MoCoNiSi3 (Pm)

MoCoNiSi3 was modelled from MoNi2Si3 (R3m; itself made from NiSi2 by substitution) by replacing 50% of the Ni by Co in an ordered pattern.

r2SCAN: meta-GGA DFT (VASP), gave the structure
PBEsol: plane-wave DFT (VASP), relaxed for itself
MACE-MPA-0: machine-learned potential, relaxed for itself

Computing times, on virtual CPUs of a shared Intel Xeon server
Method | k-points | One run
r2SCAN (VASP) | 8×5×5 | not given
r2SCAN (GPAW) | 8×5×5 | 7.5 min on 8 CPUs
PBEsol (VASP) | 8×5×5 | not given
SCAN+rVV10 (VASP) | 8×5×5 | not given
SCAN (VASP) | 8×5×5 | not given
MACE-MPA-0 | n/a | under 1 s on 1 CPU
One run is the wall time to compute the 12-atom cell from scratch, at fixed geometry with those k-points, plus any analysis of its bands, orbitals and charges, which differs between methods.

The properties listed below are for a state with no moment on Co or Ni. The density of states is a broadened average over interpolated bands, and can be 20% or more from the value at the Fermi level itself.

The crystal is monoclinic (Pm). Its primitive cell in extended XYZ format, in Å:
12
Lattice="3.7888 0 0 0 -6.5769 0.0038 0 2.1968 -6.4866" pbc="T T T"
Si 1.894 -5.484 -0.873
Si 0 -2.2 -0.834
Si 0 0.045 -2.445
Si 1.894 -3.318 -2.35
Si 0 -4.363 -4.07
Si 1.894 -1.097 -4.042
Ni 0 -0.005 -0.118
Ni 0 -2.189 -3.142
Co 1.894 -3.3 -0.016
Co 1.894 -5.465 -3.209
Mo 1.894 1.086 -5.653
Mo 0 -2.188 -5.659

Method | Formation energy (eV/atom) | Volume per atom (Å³) | Bulk modulus (GPa) | Density of states within 0.4 eV of E_F (states/eV per atom)
r2SCAN | −0.262 | 13.47 | n/a | 0.49
PBEsol | −0.371 | 13.39 | n/a | 0.51
MACE-MPA-0 | −0.251 | 13.80 | 178 | n/a

It has no band gap in r2SCAN, and the states at the Fermi level are mainly Mo d, Co d and Ni d.

At 0 K, MACE-MPA-0 finds no imaginary vibration in a supercell of 24 atoms. Its r2SCAN energy of mixing from MoNi2Si3 and MoCo2Si3 in the R3m structure is +28 meV/atom.